Relaxed structures: NaLi2Sc3N3Cl3

Films of NaLi2Sc3N3Cl3 with (010) faces were cut to different thicknesses. Each has the bulk's composition, and bare surfaces. Indices refer to the conventional cell of the ordered crystal (Cm). On the hexagonal axes of the simpler crystal in which Li and Na aren't told apart, (010) is of the type {11-20}. The in-plane lattice was held at the bulk's, and all atoms relaxed.

The (010) surface of NaLi2Sc3N3Cl3 (Cm), 5.0 Å film, relaxed in PBEsol:
12
Lattice="6.4244 0 0 -1.7189 5.4947 0 0 0 16.407" pbc="T T F"
Cl 0.497 2.804 4.72
Li 2.372 3.91 5.313
Sc 5.307 2.967 6.615
N 3.655 3.949 6.622
N 5.201 1.742 8.203
Na 2.711 2.268 8.203
Cl -0.027 4.756 8.203
Sc 3.745 5.184 8.203
Sc 5.307 2.967 9.792
N 3.655 3.949 9.785
Li 2.372 3.91 11.094
Cl 0.497 2.804 11.687

The (010) surface of NaLi2Sc3N3Cl3 (Cm), 10.0 Å film, relaxed in PBEsol:
24
Lattice="6.4244 0 0 -1.7189 5.4947 0 0 0 21.3928" pbc="T T F"
Cl 0.808 1.47 6.078
Sc 5.052 2.721 6.683
N 3.724 4.11 6.801
Li 2.114 5.236 6.768
Cl 0.234 4.222 8.017
Na 2.44 2.631 8.081
N 4.585 1.415 8.174
Sc 4.309 5.385 8.187
Sc 5.105 2.666 9.85
Li 3.796 0.205 9.902
Cl 1.091 1.394 9.93
N 3.752 4.262 9.963
N 4.612 1.515 11.43
Li 2.937 2.953 11.49
Cl 0.232 4.141 11.463
Sc 4.245 5.414 11.543
Sc 5.168 2.637 13.206
N 3.726 4.162 13.219
Na 1.581 5.378 13.312
Cl 1.093 1.475 13.376
N 4.584 1.363 14.592
Li 2.973 2.489 14.625
Sc 4.193 5.468 14.71
Cl -0.051 4.217 15.315

The (010) surface of NaLi2Sc3N3Cl3 (Cm), 15.0 Å film, relaxed in PBEsol:
36
Lattice="6.4244 0 0 -1.7189 5.4947 0 0 0 26.3786" pbc="T T F"
Cl 0.679 2.257 5.204
Li 2.13 4.014 5.677
Sc 5.065 2.685 6.652
N 3.699 4.034 6.681
Cl 0.151 4.253 7.973
Na 2.481 2.674 8.185
Sc 4.122 5.291 8.183
N 4.679 1.504 8.259
Cl 1.07 1.341 9.829
Sc 5.142 2.692 9.871
Li 3.751 0.258 9.957
N 3.701 4.25 9.957
Cl 0.271 4.145 11.443
N 4.619 1.527 11.503
Li 2.923 2.996 11.533
Sc 4.29 5.429 11.538
Na 3.411 0.11 13.189
Cl 1.107 1.461 13.189
Sc 5.166 2.659 13.189
N 3.806 4.214 13.189
Li 2.923 2.996 14.846
Sc 4.29 5.429 14.84
N 4.619 1.527 14.875
Cl 0.271 4.145 14.935
Li 3.751 0.258 16.422
N 3.701 4.25 16.422
Cl 1.07 1.341 16.55
Sc 5.142 2.692 16.507
N 4.679 1.504 18.119
Na 2.481 2.674 18.194
Sc 4.122 5.291 18.195
Cl 0.151 4.253 18.405
Sc 5.065 2.685 19.726
N 3.699 4.034 19.697
Li 2.13 4.014 20.701
Cl 0.679 2.257 21.175
